Relaxed structures: Zr3Nb2CN4

One point defect at a time was put into Zr3Nb2CN4: N vacancy (site 1 of 4); C-on-N antisite (site 1 of 4); Zr vacancy (site 2 of 3). The perfect cell has 30 atoms. Its lattice was held, and the atoms relaxed.

A neutral N vacancy (site 1 of 4) in Zr3Nb2CN4 (Cm), 30-atom cell, relaxed in r2SCAN:
29
Lattice="4.8144 -2.779 0.0005 -0.0005 -5.5589 -0.0005 -1.6069 -0.9277 -13.0571" pbc="T T T"
C -1.601 -6.483 -13.023
C 1.598 -6.484 -13.023
C -0.003 -3.712 -13.023
Nb -0.002 -5.56 -11.818
Nb 3.208 -5.559 -11.777
Nb 1.604 -2.78 -11.777
N 3.217 -7.418 -10.468
N 1.594 -4.638 -10.459
N -0.001 -1.843 -10.468
Zr 1.605 -6.493 -9.17
Zr -0.007 -3.701 -9.17
Zr 3.213 -3.703 -9.169
N -0.005 -5.562 -7.818
N 3.212 -5.562 -7.817
N 1.604 -2.775 -7.817
Zr 1.604 -4.633 -6.497
Zr 3.206 -7.412 -6.439
Zr -0.002 -1.855 -6.439
N 1.602 -6.451 -5.166
N 0.029 -3.725 -5.166
N 3.176 -3.725 -5.166
Nb -0.025 -5.573 -3.953
Nb 3.23 -5.572 -3.948
Nb 1.603 -2.754 -3.948
N 3.209 -7.411 -2.668
N 0 -1.853 -2.668
Zr 1.604 -6.546 -1.303
Zr -0.053 -3.675 -1.303
Zr 3.263 -3.675 -1.302

A neutral N vacancy (site 1 of 4) in Zr3Nb2CN4 (Cm), 30-atom cell, relaxed in PBEsol:
29
Lattice="4.7765 -2.7573 0.0005 -0.0003 -5.5152 -0.0005 -1.5943 -0.9204 -12.9672" pbc="T T T"
C -1.589 -6.433 -12.934
C 1.586 -6.434 -12.933
C -0.003 -3.683 -12.933
Nb -0.003 -5.517 -11.721
Nb 3.184 -5.516 -11.686
Nb 1.591 -2.757 -11.686
N 3.192 -7.359 -10.408
N 1.582 -4.602 -10.402
N -0.001 -1.829 -10.408
Zr 1.593 -6.441 -9.105
Zr -0.006 -3.672 -9.105
Zr 3.187 -3.675 -9.104
N -0.002 -5.516 -7.767
N 3.184 -5.516 -7.765
N 1.591 -2.757 -7.765
Zr 3.181 -7.354 -6.41
Zr 1.591 -4.596 -6.445
Zr -0.002 -1.841 -6.41
N 1.59 -6.39 -5.12
N 0.037 -3.7 -5.12
N 3.143 -3.7 -5.119
Nb -0.054 -5.546 -3.934
Nb 3.234 -5.546 -3.93
Nb 1.59 -2.699 -3.93
N 3.183 -7.354 -2.645
N -0.001 -1.839 -2.645
Zr 1.592 -6.495 -1.292
Zr -0.053 -3.646 -1.292
Zr 3.238 -3.646 -1.29

A neutral C-on-N antisite (site 1 of 4) in Zr3Nb2CN4 (Cm), 30-atom cell, relaxed in r2SCAN:
30
Lattice="4.8144 -2.779 0.0005 -0.0005 -5.5589 -0.0005 -1.6069 -0.9277 -13.0571" pbc="T T T"
C 1.608 -6.489 -13
C -0.002 -3.701 -13
C 3.202 -3.71 -13
Nb 3.193 -5.554 -11.782
Nb 1.601 -2.795 -11.782
Nb 0.012 -5.551 -11.738
N 3.199 -7.407 -10.457
N 1.613 -4.627 -10.457
N -0.002 -1.864 -10.457
Zr 1.605 -6.48 -9.168
Zr 0.004 -3.708 -9.168
Zr 3.201 -3.711 -9.168
N -0.018 -5.569 -7.837
N 3.223 -5.568 -7.831
N 1.604 -2.763 -7.831
Zr 3.209 -7.412 -6.471
Zr 1.603 -4.633 -6.496
Zr -0.001 -1.853 -6.471
N 1.602 -6.517 -5.18
N -0.029 -3.692 -5.18
N 3.236 -3.69 -5.177
Nb 0.091 -5.506 -3.944
Nb 3.12 -5.511 -3.949
Nb 1.601 -2.881 -3.949
N 3.211 -7.411 -2.708
N 0.001 -1.852 -2.708
C 1.602 -4.633 -2.641
Zr 1.605 -6.474 -1.294
Zr 0.009 -3.711 -1.294
Zr 3.199 -3.711 -1.306

A neutral C-on-N antisite (site 1 of 4) in Zr3Nb2CN4 (Cm), 30-atom cell, relaxed in PBEsol:
30
Lattice="4.7765 -2.7573 0.0005 -0.0003 -5.5152 -0.0005 -1.5943 -0.9204 -12.9672" pbc="T T T"
C 1.591 -6.436 -12.911
C -0.002 -3.677 -12.911
C 3.181 -3.679 -12.909
Nb 0.006 -5.512 -11.66
Nb 3.176 -5.514 -11.687
Nb 1.589 -2.765 -11.687
N 3.177 -7.351 -10.399
N 1.597 -4.593 -10.398
N -0.002 -1.846 -10.399
Zr 1.592 -6.433 -9.106
Zr 0.001 -3.677 -9.106
Zr 3.179 -3.68 -9.105
N -0.011 -5.521 -7.778
N 3.192 -5.521 -7.773
N 1.591 -2.748 -7.773
Zr 3.183 -7.354 -6.432
Zr 1.59 -4.597 -6.449
Zr -0.001 -1.839 -6.432
N 1.59 -6.444 -5.141
N -0.01 -3.674 -5.141
N 3.192 -3.672 -5.136
Nb 0.051 -5.486 -3.911
Nb 3.136 -5.492 -3.914
Nb 1.587 -2.811 -3.914
N 3.185 -7.354 -2.68
N 0 -1.837 -2.68
C 1.591 -4.596 -2.648
Zr 1.592 -6.429 -1.292
Zr 0.005 -3.679 -1.292
Zr 3.179 -3.68 -1.296

A neutral Zr vacancy (site 2 of 3) in Zr3Nb2CN4 (Cm), 30-atom cell, relaxed in r2SCAN:
29
Lattice="4.8144 -2.779 0.0005 -0.0005 -5.5589 -0.0005 -1.6069 -0.9277 -13.0571" pbc="T T T"
C 1.605 -6.486 -13.014
C 0 -3.705 -13.014
C 3.199 -3.712 -13.015
Nb 0.033 -5.539 -11.762
Nb 3.166 -5.54 -11.767
Nb 1.599 -2.827 -11.767
N 1.603 -4.633 -10.454
N 3.202 -7.411 -10.418
N -0.003 -1.859 -10.418
Zr 1.605 -6.436 -9.129
Zr 0.043 -3.73 -9.129
Zr 3.165 -3.732 -9.13
N -0.086 -5.608 -7.876
N 3.292 -5.607 -7.871
N 1.604 -2.684 -7.871
Zr 3.207 -7.411 -6.472
Zr -0.001 -1.855 -6.472
N 1.605 -6.539 -5.169
N -0.046 -3.678 -5.169
N 3.262 -3.675 -5.167
Nb 0.179 -5.455 -4.006
Nb 3.041 -5.456 -4.001
Nb 1.609 -2.977 -4.001
N 3.21 -7.411 -2.726
N 0 -1.853 -2.726
N 1.597 -4.637 -2.58
Zr 1.603 -6.488 -1.266
Zr -0.003 -3.705 -1.266
Zr 3.209 -3.706 -1.317

A neutral Zr vacancy (site 2 of 3) in Zr3Nb2CN4 (Cm), 30-atom cell, relaxed in PBEsol:
29
Lattice="4.7765 -2.7573 0.0005 -0.0003 -5.5152 -0.0005 -1.5943 -0.9204 -12.9672" pbc="T T T"
C 1.594 -6.437 -12.922
C -0.001 -3.674 -12.922
C 3.176 -3.682 -12.924
Nb 0.02 -5.503 -11.672
Nb 3.154 -5.503 -11.677
Nb 1.588 -2.79 -11.677
N 3.177 -7.352 -10.363
N 1.591 -4.596 -10.4
N -0.003 -1.845 -10.363
Zr 1.592 -6.386 -9.064
Zr 0.042 -3.701 -9.064
Zr 3.139 -3.703 -9.065
N -0.073 -5.557 -7.816
N 3.252 -5.556 -7.809
N 1.591 -2.678 -7.809
Zr 3.182 -7.354 -6.429
Zr -0.001 -1.84 -6.429
N 1.593 -6.469 -5.126
N -0.03 -3.659 -5.126
N 3.22 -3.656 -5.122
Nb 0.147 -5.43 -3.966
Nb 3.044 -5.432 -3.962
Nb 1.594 -2.92 -3.962
N 3.185 -7.351 -2.714
N 0.002 -1.839 -2.714
N 1.586 -4.599 -2.582
Zr 1.592 -6.433 -1.274
Zr 0.001 -3.677 -1.274
Zr 3.183 -3.678 -1.307
